Orthorhombic Sc3Pt2Al from first principles

The starting structure is a calculated one from the Alexandria database (agm005798833).

The geometry is from r2SCAN (our DFT code, 500 eV cutoff) under symmetry constraints. Single-point runs followed with the hybrid HSE06 (our DFT code) and the hybrid HISS+SOC (our DFT code). Values from PBEsol (our DFT code) follow a separate relaxation.

Computing times, on virtual CPUs of a shared AMD EPYC server
Method | k-points | One run
r2SCAN (our DFT code) | 11×9×11 | 2.6 min on 1 CPU
r2SCAN (VASP) | 11×9×11 | not given
PBEsol (our DFT code) | 11×9×11 | 90 s on 1 CPU
r2SCAN+SOC (our DFT code) | 11×9×11 | 1.9 min on 4 CPUs
HSE06 (our DFT code) | 10×9×10 | 1.9 min on 12 CPUs
HISS+SOC (our DFT code) | 10×9×10 | 5.9 min on 16 CPUs
One run is the wall time to compute the 6-atom cell from scratch, at fixed geometry with those k-points, plus any analysis of its bands, orbitals and charges, which differs between methods.

HSE06 tends to make a metal's bands too wide and its moments too large, so a GGA is often nearer to measurement. HISS+SOC tends to make a metal's bands too wide and its moments too large, so a GGA is often nearer to measurement. HISS is a doubly range-separated hybrid on PBE, with exact exchange only at middle range. The density of states is a broadened average over interpolated bands, and can be 20% or more from the value at the Fermi level itself.

The crystal is orthorhombic (Immm). Its primitive cell in POSCAR format:
Sc3Pt2Al
1.0
3.6023 0 0
0 4.3562 0
1.8012 -2.1781 7.2339
Al Sc Pt
1 3 2
Direct
0.5 0.5 0
0 0 0
0.1767 0.3233 0.6466
0.8233 0.6767 0.3534
0.3636 0.1364 0.2727
0.6364 0.8636 0.7273

Formation energy (eV/atom): r2SCAN gives −1.107, PBEsol gives −1.003
Volume per atom (Å³): r2SCAN gives 18.92, PBEsol gives 18.49
Bulk modulus (GPa): PBEsol gives 117
Density of states at E_F (states/eV per atom): r2SCAN gives 0.61, HSE06 gives 0.50, PBEsol gives 0.66, HISS+SOC gives 0.42
Shear modulus (GPa): PBEsol gives 38
Debye temperature from elasticity (K): PBEsol gives 271
Highest phonon at Γ (cm⁻¹): PBEsol gives 362

It has no band gap in r2SCAN. It has none in HSE06 or HISS+SOC either.

At 0 K, PBEsol finds no imaginary vibration at the zone centre.